Relaxed structures: Ti

Superlattices of Ti and Zr were built with (0001) interfaces. Each has n planes of Ti and then n of Zr, and n was varied. Each stands free: its atoms and lattice relaxed, so the two kinds of layer share one in-plane lattice. The two pure crystals are given unstrained, in the same structure.

ZrTi (P-6m2), 1 + 1 superlattice, relaxed in optPBE-vdW (VASP):
{"group": "P-6m2", "cell": {"a": 3.107, "c": 4.905}, "sites": [["Ti", "1d", "1/3", "2/3", 0.5], ["Zr", "1a", 0, 0, 0]]}

ZrTi (P-3m1), 2 + 2 superlattice, relaxed in optPBE-vdW (VASP):
{"group": "P-3m1", "cell": {"a": 3.088, "c": 9.891}, "sites": [["Ti", "2d", "1/3", "2/3", 0.3886], ["Zr", "2d", "1/3", "2/3", 0.8613]]}

ZrTi (P-3m1), 2 + 2 superlattice, relaxed in r2SCAN (our DFT code):
{"group": "P-3m1", "cell": {"a": 3.093, "c": 9.844}, "sites": [["Ti", "2d", "1/3", "2/3", 0.3879], ["Zr", "2d", "1/3", "2/3", 0.8616]]}

ZrTi (P-6m2), 3 + 3 superlattice, relaxed in optPBE-vdW (VASP):
{"group": "P-6m2", "cell": {"a": 3.088, "c": 14.817}, "sites": [["Ti", "1b", 0, 0, 0.5], ["Ti", "2h", "1/3", "2/3", 0.3496], ["Zr", "1c", "1/3", "2/3", 0], ["Zr", "2g", 0, 0, 0.1842]]}

ZrTi (P-6m2), 3 + 3 superlattice, relaxed in r2SCAN (our DFT code):
{"group": "P-6m2", "cell": {"a": 3.092, "c": 14.76}, "sites": [["Ti", "1b", 0, 0, 0.5], ["Ti", "2h", "1/3", "2/3", 0.3491], ["Zr", "1c", "1/3", "2/3", 0], ["Zr", "2g", 0, 0, 0.1837]]}

ZrTi (P-3m1), 4 + 4 superlattice, relaxed in PBEsol (our DFT code):
{"group": "P-3m1", "cell": {"a": 3.038, "c": 19.587}, "sites": [["Ti", "2d", "1/3", "2/3", 0.3309], ["Ti", "2d", "1/3", "2/3", 0.5568], ["Zr", "2d", "1/3", "2/3", 0.0686], ["Zr", "2d", "1/3", "2/3", 0.7937]]}

ZrTi (P-3m1), 4 + 4 superlattice, relaxed in optPBE-vdW (VASP):
{"group": "P-3m1", "cell": {"a": 3.088, "c": 19.744}, "sites": [["Ti", "2d", "1/3", "2/3", 0.331], ["Ti", "2d", "1/3", "2/3", 0.5568], ["Zr", "2d", "1/3", "2/3", 0.0686], ["Zr", "2d", "1/3", "2/3", 0.7937]]}

ZrTi (P-3m1), 4 + 4 superlattice, relaxed in r2SCAN (our DFT code):
{"group": "P-3m1", "cell": {"a": 3.094, "c": 19.646}, "sites": [["Ti", "2d", "1/3", "2/3", 0.3304], ["Ti", "2d", "1/3", "2/3", 0.557], ["Zr", "2d", "1/3", "2/3", 0.0683], ["Zr", "2d", "1/3", "2/3", 0.7943]]}

Zr (P63/mmc), relaxed in optPBE-vdW (VASP):
{"group": "P6_3/mmc", "cell": {"a": 3.234, "c": 5.179}, "sites": [["Zr", "2c", "1/3", "2/3", 0.25]]}
